Hexagonal SrFe3NiB from first principles

The starting structure is that of EuNi4B (P6/mmm), with the Ni on one of its sites replaced by Fe, and Eu replaced by Sr.

VASP relaxed the atoms and the lattice in PBE, with PBE PAW potentials (B, Fe_pv, Ni_pv, Sr_sv), a 520 eV cutoff, Gaussian smearing of 0.1 eV and 6×6×4 k-points along the computed cell's own vectors. The spins are collinear and spin–orbit coupling is left out, so no moment has an orbital part. An atom's moment is the part within a sphere round it, so the atoms' moments needn't add up to the cell's. In a test, such moments on V to Ni lay typically 0.2 to 0.4 μB from measured ordered moments. In a test, a search of spin orders like the one below ended with antiparallel spins for three in four known antiferromagnets, and with parallel ones for seven in eight ferromagnets.

Computing times, on virtual CPUs of a shared Intel Xeon server
Method | k-points | Work | Runs | Total CPU time
PBE (VASP) | 6×6×4 | 1 cell of 12 atoms, relaxed | 6 | 10 h
A total includes any relaxation, mostly from another method's geometry, and further runs for band edges, spin states, other properties or references, whose cells and meshes can differ.

The PBE formation energy is against the pure elements, each relaxed by the same method, and has no fitted corrections. In a test on known compounds, such values lay typically 0.05 eV per atom from measured enthalpies, and over 0.18 in one case of ten.

The crystal is hexagonal (P6/mmm). Its 12-atom cell in POSCAR format:
SrFe3NiB
1.0
5.2565 0 0
-2.6283 4.5523 0
0 0 6.9455
B Fe Ni Sr
2 6 2 2
Direct
0.6667 0.3333 0.5
0.3333 0.6667 0.5
0.5 0.5 0.7078
0.5 0 0.7078
0 0.5 0.7078
0.5 0.5 0.2922
0.5 0 0.2922
0 0.5 0.2922
0.6667 0.3333 0
0.3333 0.6667 0
0 0 0
0 0 0.5

Spin moments in μB, in the same order of atoms:
PBE: −0.15 −0.15 2.19 2.19 2.19 2.19 2.19 2.19 0.70 0.70 −0.08 −0.08

Net spin moment of the 12-atom cell: PBE gives 13.64 μB
Formation energy: PBE gives 0.060 eV/atom
Volume: PBE gives 13.85 Å³ per atom

In PBE the state given has parallel spins, and no gap or one of under 0.1 eV. Its spins started with sizes of 3 μB on Fe and 1.5 μB on Ni. The crystal was first relaxed from a start with parallel spins, and two other patterns of signs were then tried at that geometry. The first state is the one given. The nearest other had antiparallel spins that cancel, and lay 55 meV per atom of Fe or Ni above it. An order that wasn't tried may lie lower. The relaxation kept the symmetry of the atoms and their starting spins. Any distortions of under 0.02 Å were then averaged out.

As the formation energy is positive, the crystal is unstable against its elements in this method.